Relaxed structures: Al3AsSb2

Films of Al3AsSb2 with (100) faces were cut to different thicknesses. Each has the bulk's composition, and bare surfaces. Indices refer to the conventional cell of the ordered crystal (I-4m2). The in-plane lattice was held at the bulk's, and all atoms relaxed.

Al3AsSb2 (I-4m2), relaxed in HSE06:
{"group": "I-4m2", "cell": {"a": 4.251, "c": 17.997}, "sites": [["Al", "2a", 0, 0, 0], ["Al", "4e", 0, 0, 0.3251], ["As", "2d", 0, 0.5, 0.75], ["Sb", "4f", 0, 0.5, 0.0875]]}

The (100) surface of Al3AsSb2 (I-4m2), 4.3 Å film, relaxed in HSE06:
12
Lattice="4.2507 0 0 0 17.9971 0 0 0 15.1263" pbc="T T F"
Sb 0 1.804 5.976
Sb 0 7.769 6.324
As 0 13.66 6.461
Al 2.125 2.83 7.139
Al 2.125 14.626 7.314
Al 2.125 8.803 7.471
Al 0 17.802 7.655
Al 0 5.628 7.813
Al 0 11.828 7.988
As 2.125 4.662 8.665
Sb 2.125 16.768 8.803
Sb 2.125 10.802 9.15

The (100) surface of Al3AsSb2 (I-4m2), 4.3 Å film, relaxed in PBEsol:
12
Lattice="4.2458 0 0 0 17.943 0 0 0 15.1263" pbc="T T F"
Sb 0 1.843 5.999
Sb 0 7.728 6.349
As 0 13.623 6.377
Al 2.123 2.823 7.211
Al 2.123 14.56 7.275
Al 2.123 8.767 7.5
Al 0 17.738 7.626
Al 0 5.588 7.851
Al 0 11.795 7.916
As 2.123 4.651 8.75
Sb 2.123 16.699 8.777
Sb 2.123 10.815 9.127

The (100) surface of Al3AsSb2 (I-4m2), 4.3 Å film, relaxed in r2SCAN:
12
Lattice="4.2539 0 0 0 18.0087 0 0 0 15.1263" pbc="T T F"
Sb 0 1.819 5.993
Sb 0 7.76 6.345
As 0 13.668 6.44
Al 2.127 2.838 7.159
Al 2.127 14.631 7.281
Al 2.127 8.807 7.475
Al 0 17.812 7.651
Al 0 5.627 7.846
Al 0 11.842 7.968
As 2.127 4.664 8.686
Sb 2.127 16.764 8.782
Sb 2.127 10.824 9.133

The (100) surface of Al3AsSb2 (I-4m2), 4.3 Å film, relaxed in r2SCAN+rVV10:
12
Lattice="4.2419 0 0 0 17.9537 0 0 0 15.1263" pbc="T T F"
Sb 0 1.721 5.904
Sb 0 7.815 6.241
As 0 13.639 6.631
Al 2.121 2.79 7.027
Al 2.121 8.794 7.439
Al 2.121 14.614 7.453
Al 0 5.637 7.673
Al 0 17.771 7.687
Al 0 11.767 8.099
As 2.121 4.662 8.495
Sb 2.121 16.792 8.886
Sb 2.121 10.698 9.222

The (100) surface of Al3AsSb2 (I-4m2), 6.4 Å film, relaxed in HSE06:
18
Lattice="4.2507 0 0 0 17.9971 0 0 0 17.2526" pbc="T T F"
Sb 0 1.592 6.202
Sb 0 7.344 6.203
As 0 13.494 6.399
Al 2.125 8.701 6.918
Al 2.125 14.662 6.942
Al 2.125 2.915 6.977
Al 0 0.367 8.626
As 2.125 4.731 8.626
Al 0 6.126 8.626
Sb 2.125 10.74 8.626
Al 0 12.374 8.626
Sb 2.125 16.726 8.626
Al 2.125 2.915 10.276
Al 2.125 8.701 10.335
Al 2.125 14.662 10.311
As 0 13.494 10.853
Sb 0 7.344 11.05
Sb 0 1.592 11.051

The (100) surface of Al3AsSb2 (I-4m2), 6.4 Å film, relaxed in PBEsol:
18
Lattice="4.2458 0 0 0 17.943 0 0 0 17.2526" pbc="T T F"
Sb 0 1.578 6.19
Sb 0 7.309 6.196
As 0 13.444 6.387
Al 2.123 8.658 6.948
Al 2.123 2.895 6.997
Al 2.123 14.609 6.965
Al 0 0.398 8.626
As 2.123 4.731 8.626
Al 0 6.127 8.626
Sb 2.123 10.725 8.626
Al 0 12.366 8.626
Sb 2.123 16.695 8.626
Al 2.123 2.895 10.256
Al 2.123 8.658 10.305
Al 2.123 14.609 10.288
As 0 13.444 10.865
Sb 0 1.578 11.063
Sb 0 7.309 11.057

The (100) surface of Al3AsSb2 (I-4m2), 6.4 Å film, relaxed in r2SCAN:
18
Lattice="4.2539 0 0 0 18.0087 0 0 0 17.2526" pbc="T T F"
Sb 0 1.599 6.197
Sb 0 7.344 6.199
As 0 13.505 6.403
Al 2.127 8.703 6.91
Al 2.127 14.671 6.934
Al 2.127 2.923 6.97
Al 0 0.37 8.626
As 2.127 4.731 8.626
Al 0 6.124 8.626
Sb 2.127 10.74 8.626
Al 0 12.379 8.626
Sb 2.127 16.736 8.626
Al 2.127 2.923 10.283
Al 2.127 8.703 10.343
Al 2.127 14.671 10.319
As 0 13.505 10.85
Sb 0 1.599 11.055
Sb 0 7.344 11.054

The (100) surface of Al3AsSb2 (I-4m2), 6.4 Å film, relaxed in r2SCAN+rVV10:
18
Lattice="4.2419 0 0 0 17.9537 0 0 0 17.2526" pbc="T T F"
Sb 0 1.59 6.196
Sb 0 7.314 6.198
As 0 13.461 6.401
Al 2.121 8.676 6.909
Al 2.121 14.629 6.932
Al 2.121 2.917 6.967
Al 0 0.375 8.626
As 2.121 4.718 8.626
Al 0 6.108 8.626
Sb 2.121 10.708 8.626
Al 0 12.346 8.626
Sb 2.121 16.688 8.626
Al 2.121 2.917 10.285
Al 2.121 8.676 10.343
Al 2.121 14.629 10.321
As 0 13.461 10.851
Sb 0 1.59 11.057
Sb 0 7.314 11.055

The (100) surface of Al3AsSb2 (I-4m2), 8.5 Å film, relaxed in HSE06:
24
Lattice="4.2507 0 0 0 17.9971 0 0 0 19.3789" pbc="T T F"
Sb 0 1.749 6.187
Sb 0 7.244 6.262
As 0 13.44 6.298
Al 2.125 14.562 6.925
Al 2.125 8.558 7.065
Al 2.125 2.921 7.197
Al 0 0.247 8.398
Al 0 12.245 8.446
Sb 2.125 16.643 8.538
Al 0 6.041 8.655
Sb 2.125 10.651 8.663
As 2.125 4.682 8.877
As 0 13.68 10.502
Sb 0 1.653 10.716
Al 2.125 15.039 10.724
Sb 0 7.644 10.841
Al 2.125 3.247 10.933
Al 2.125 9.246 10.981
Al 0 11.92 12.182
Al 0 17.557 12.314
Al 0 5.564 12.454
As 2.125 4.442 13.081
Sb 2.125 16.242 13.117
Sb 2.125 10.748 13.192

The (100) surface of Al3AsSb2 (I-4m2), 8.5 Å film, relaxed in PBEsol:
24
Lattice="4.2458 0 0 0 17.943 0 0 0 19.3789" pbc="T T F"
Sb 0 1.774 6.183
Sb 0 7.179 6.276
As 0 13.396 6.267
Al 2.123 14.507 6.938
Al 2.123 8.486 7.109
Al 2.123 2.916 7.242
Al 0 0.277 8.392
Al 0 12.211 8.417
Sb 2.123 16.615 8.521
Al 0 6.029 8.688
Sb 2.123 10.619 8.656
As 2.123 4.678 8.921
As 0 13.65 10.458
Sb 0 1.648 10.723
Al 2.123 15.001 10.691
Sb 0 7.643 10.857
Al 2.123 3.24 10.962
Al 2.123 9.248 10.987
Al 0 11.887 12.137
Al 0 17.458 12.27
Al 0 5.535 12.441
As 2.123 4.424 13.112
Sb 2.123 16.15 13.103
Sb 2.123 10.745 13.196

The (100) surface of Al3AsSb2 (I-4m2), 8.5 Å film, relaxed in r2SCAN:
24
Lattice="4.2539 0 0 0 18.0087 0 0 0 19.3789" pbc="T T F"
Sb 0 1.762 6.189
Sb 0 7.231 6.269
As 0 13.452 6.296
Al 2.127 14.574 6.903
Al 2.127 8.557 7.049
Al 2.127 2.941 7.187
Al 0 0.253 8.402
Al 0 12.251 8.439
Sb 2.127 16.655 8.519
Sb 2.127 10.652 8.646
Al 0 6.039 8.672
As 2.127 4.681 8.883
As 0 13.685 10.495
Sb 0 1.648 10.733
Al 2.127 15.044 10.707
Al 2.127 3.246 10.94
Sb 0 7.651 10.86
Al 2.127 9.257 10.977
Al 0 11.945 12.192
Al 0 17.561 12.33
Al 0 5.57 12.476
As 2.127 4.447 13.083
Sb 2.127 16.236 13.11
Sb 2.127 10.766 13.19

The (100) surface of Al3AsSb2 (I-4m2), 8.5 Å film, relaxed in r2SCAN+rVV10:
24
Lattice="4.2419 0 0 0 17.9537 0 0 0 19.3789" pbc="T T F"
Sb 0 1.761 6.186
Sb 0 7.197 6.27
As 0 13.407 6.293
Al 2.121 14.531 6.903
Al 2.121 8.525 7.054
Al 2.121 2.938 7.189
Al 0 0.258 8.398
Al 0 12.213 8.436
Sb 2.121 16.607 8.521
Al 0 6.023 8.676
Sb 2.121 10.617 8.65
As 2.121 4.668 8.892
As 0 13.645 10.487
Sb 0 1.641 10.728
Al 2.121 15 10.703
Al 2.121 3.236 10.943
Sb 0 7.63 10.858
Al 2.121 9.235 10.981
Al 0 11.915 12.19
Al 0 17.502 12.325
Al 0 5.554 12.476
As 2.121 4.43 13.086
Sb 2.121 16.174 13.108
Sb 2.121 10.737 13.193

The (100) surface of Al3AsSb2 (I-4m2), 10.6 Å film, relaxed in HSE06:
30
Lattice="4.2507 0 0 0 17.9971 0 0 0 21.5052" pbc="T T F"
Sb 0 1.578 6.194
Sb 0 7.307 6.184
As 0 13.409 6.45
Al 2.125 8.612 6.988
Al 2.125 14.542 7.006
Al 2.125 2.803 7.121
Al 0 0.208 8.498
Al 0 6.003 8.526
Sb 2.125 10.671 8.623
Al 0 12.262 8.633
Sb 2.125 16.616 8.602
As 2.125 4.657 8.694
Sb 0 1.669 10.753
Al 2.125 3.273 10.753
Sb 0 7.49 10.753
Al 2.125 9.076 10.753
As 0 13.611 10.753
Al 2.125 15.007 10.753
As 2.125 4.657 12.812
Sb 2.125 10.671 12.883
Al 0 12.262 12.872
Sb 2.125 16.616 12.903
Al 0 0.208 13.008
Al 0 6.003 12.979
Al 2.125 2.803 14.385
Al 2.125 8.612 14.517
Al 2.125 14.542 14.499
As 0 13.409 15.055
Sb 0 1.578 15.311
Sb 0 7.307 15.321

The (100) surface of Al3AsSb2 (I-4m2), 10.6 Å film, relaxed in PBEsol:
30
Lattice="4.2458 0 0 0 17.943 0 0 0 21.5052" pbc="T T F"
Sb 0 1.566 6.187
Sb 0 7.277 6.182
As 0 13.353 6.449
Al 2.123 8.562 7.031
Al 2.123 14.481 7.038
Al 2.123 2.772 7.153
Al 0 0.224 8.5
Al 0 5.99 8.524
Sb 2.123 10.65 8.626
Al 0 12.239 8.643
Sb 2.123 16.579 8.604
As 2.123 4.653 8.694
Sb 0 1.675 10.753
Al 2.123 3.278 10.753
Sb 0 7.465 10.753
Al 2.123 9.051 10.753
As 0 13.584 10.753
Al 2.123 14.971 10.753
As 2.123 4.653 12.811
Sb 2.123 10.65 12.879
Al 0 12.239 12.863
Sb 2.123 16.579 12.901
Al 0 0.224 13.005
Al 0 5.99 12.981
Al 2.123 2.772 14.352
Al 2.123 8.562 14.474
Al 2.123 14.481 14.467
As 0 13.353 15.056
Sb 0 1.566 15.319
Sb 0 7.277 15.323

The (100) surface of Al3AsSb2 (I-4m2), 10.6 Å film, relaxed in r2SCAN:
30
Lattice="4.2539 0 0 0 18.0087 0 0 0 21.5052" pbc="T T F"
Sb 0 1.585 6.187
Sb 0 7.307 6.18
As 0 13.42 6.454
Al 2.127 8.616 6.975
Al 2.127 14.552 6.995
Al 2.127 2.814 7.106
Al 0 0.211 8.495
Al 0 6.001 8.525
Sb 2.127 10.674 8.617
Al 0 12.269 8.633
Sb 2.127 16.626 8.595
As 2.127 4.657 8.69
Sb 0 1.672 10.753
Al 2.127 3.278 10.753
Sb 0 7.491 10.753
Al 2.127 9.079 10.753
As 0 13.62 10.753
Al 2.127 15.015 10.753
As 2.127 4.657 12.815
Sb 2.127 10.674 12.888
Al 0 12.269 12.872
Sb 2.127 16.626 12.91
Al 0 0.211 13.01
Al 0 6.001 12.98
Al 2.127 2.814 14.399
Al 2.127 8.616 14.53
Al 2.127 14.552 14.51
As 0 13.42 15.051
Sb 0 1.585 15.318
Sb 0 7.307 15.325

The (100) surface of Al3AsSb2 (I-4m2), 10.6 Å film, relaxed in r2SCAN+rVV10:
30
Lattice="4.2419 0 0 0 17.9537 0 0 0 21.5052" pbc="T T F"
Sb 0 1.575 6.189
Sb 0 7.278 6.183
As 0 13.375 6.456
Al 2.121 8.589 6.981
Al 2.121 14.509 6.997
Al 2.121 2.805 7.111
Al 0 0.214 8.499
Al 0 5.984 8.528
Sb 2.121 10.643 8.622
Al 0 12.235 8.638
Sb 2.121 16.577 8.601
As 2.121 4.644 8.694
Sb 0 1.668 10.753
Al 2.121 3.27 10.753
Sb 0 7.467 10.753
Al 2.121 9.052 10.753
As 0 13.581 10.753
Al 2.121 14.971 10.753
As 2.121 4.644 12.811
Sb 2.121 10.643 12.883
Al 0 12.235 12.868
Sb 2.121 16.577 12.904
Al 0 0.214 13.006
Al 0 5.984 12.977
Al 2.121 2.805 14.395
Al 2.121 8.589 14.524
Al 2.121 14.509 14.508
As 0 13.375 15.05
Sb 0 1.575 15.317
Sb 0 7.278 15.322
